Relaxed structures: Ba2Sr2SnS5

The Ba and Sr atoms of Ba2Sr2SnS5 were arranged in different patterns on the sites that they share. All patterns used one cell of 20 atoms with 8 of these sites, and the atoms and the lattice relaxed.

Ba2Sr2SnS5 (P1), relaxed in PBEsol (VASP):
20
Lattice="-4.8048 4.7955 3.0493 4.8381 4.8287 3.0495 -4.8049 4.7952 -9.1478" pbc="T T T"
S -4.727 4.857 -6.099
Sr -3.837 7.659 -6.098
S -6.681 8.638 -6.098
S -1.876 3.843 -3.049
Sn -4.803 4.912 -3.049
Ba -0.944 6.765 -3.049
S -3.956 7.577 -3.049
Sr -6.746 8.644 -3.049
Ba -2.852 10.59 -3.049
S -5.843 11.489 -3.049
Sn 0.001 0.116 0
S 0.849 2.782 0
Sr -1.941 3.848 0
S -4.727 4.857 -0.001
Ba 1.952 5.795 0
S -1.038 6.694 0
Sr -3.837 7.659 0
S -2.721 10.523 0
S 2.084 5.727 3.05
Ba -0.944 6.765 3.049

Ba2Sr2SnS5 (P1), P1 order with 50% unlike pairs, relaxed in PBEsol (VASP):
20
Lattice="-4.8158 4.8118 3.0624 4.8067 4.809 3.0524 -4.8034 4.8234 -9.1858" pbc="T T T"
Ba -3.855 7.647 -6.161
S -6.827 8.714 -6.083
S -1.899 3.854 -3.166
Sr -0.957 6.711 -3.088
Sr -6.725 8.611 -3.054
Ba -2.856 10.552 -3.075
S -3.863 7.594 -3.04
S -5.756 11.552 -3.027
S 0.06 9.5 -2.719
S 0.938 2.934 -0.107
Ba -1.976 3.895 -0.065
Sr 1.925 5.827 -0.06
S -0.945 6.808 -0.108
Sn 0.026 9.583 -0.116
Sr -3.837 7.73 -0.03
S -2.855 10.568 0.021
S -4.871 4.944 0.362
S 1.96 5.748 2.943
Sn -4.838 4.869 2.96
Ba -0.977 6.796 3.027

Ba2Sr2SnS5 (P1), P1 order with 44% unlike pairs, relaxed in PBEsol (VASP):
20
Lattice="-4.8142 4.8086 3.0567 4.8095 4.8028 3.058 -4.816 4.8235 -9.1964" pbc="T T T"
Ba -3.867 7.683 -6.202
S -6.817 8.708 -6.239
S -1.941 3.851 -3.051
Sn -4.778 4.788 -3.134
Ba -6.746 8.626 -3.083
Ba -2.869 10.551 -3.109
Sr -0.964 6.688 -3.045
S -3.828 7.539 -3.045
S -5.737 11.661 -3.042
S -0.012 9.529 -2.674
S 0.903 2.977 -0.102
Sr -1.943 3.871 -0.058
S -0.976 6.702 -0.102
Sr 1.918 5.81 -0.041
Sr -3.832 7.688 -0.008
S -2.9 10.512 0.015
S -4.803 4.904 0.326
Sn -4.827 4.834 2.926
S 1.983 5.806 2.945
Ba -0.98 6.813 2.976
